HfZr2Se6 (P-31c)

HfZr2Se6 was derived from HfZr2Se6 (P-31m) by rearranging the Zr and Hf atoms into a pattern of space group P-31c.

Structure relaxed by HSE06+D3 in the program VASP. Relaxed separately: r2SCAN+D3(BJ) (VASP).

Computing times, on virtual CPUs of a shared Intel Xeon server
Method | k-points | One run
HSE06+D3 (VASP) | 3×3×2 | not given
r2SCAN+D3(BJ) (VASP) | 4×4×2 | not given
GLLB-SC (GPAW) | 4×4×2 | 7.6 min on 2 CPUs
r2SCAN0 (VASP) | 2×2×1 | not given
One run is the wall time to compute the 18-atom cell from scratch, at fixed geometry with those k-points, plus any analysis of its bands, orbitals and charges, which differs between methods. Semilocal runs correct the energies, forces and stresses of HSE06+D3 (VASP) for a coarse k-mesh, and a single run's time leaves them out.

HSE06+D3 (VASP): In tests on layered crystals, this functional mostly had a layer's own lattice within 1%, but put the layers 2 to 3% too far apart. The HSE06+D3 k-mesh is coarse, which can put its gap about 0.05 eV off.

The crystal is trigonal (P-31c). Its primitive cell in POSCAR format:
HfZr2Se6
1.0
6.5142 0 0
-3.2571 5.6415 0
0 0 12.6413
Se Zr Hf
12 4 2
Direct
0.328 0 0.1236
0.3334 0.0027 0.6236
0.664 0.0027 0.3764
0.6667 0 0.8764
0.9973 0.3306 0.1236
0.9946 0.3333 0.6236
0.9946 0.664 0.3764
0.9973 0.6694 0.8764
0.6667 0.6694 0.1236
0.664 0.664 0.6236
0.3334 0.3333 0.3764
0.328 0.3306 0.8764
0.3307 0.6667 0
0.3307 0.6667 0.5
0.664 0.3333 0
0.9973 0 0.5
0.664 0.3333 0.5
0.9973 0 0

Property | Method and value
Band gap (eV) | HSE06+D3 gives 1.05, r2SCAN+D3(BJ) gives 0.66
Formation energy (eV/atom) | r2SCAN+D3(BJ) gives −1.574
Volume per atom (Å³) | HSE06+D3 gives 25.81, r2SCAN+D3(BJ) gives 25.37

In HSE06+D3 the gap is indirect; the valence edge is mainly Se p. r2SCAN0 typically makes a semiconductor's gap 0.7 eV too wide. The hybrid r2SCAN0 in the program VASP disagrees on the band gap, giving 1.97 eV. Rev-vdW-DF2 in the program Quantum ESPRESSO disagrees on the band gap, giving 0.28 eV.

At 0 K, the machine-learned potential PET-OMat-S+D3(BJ) finds no imaginary vibration in a supercell of 72 atoms.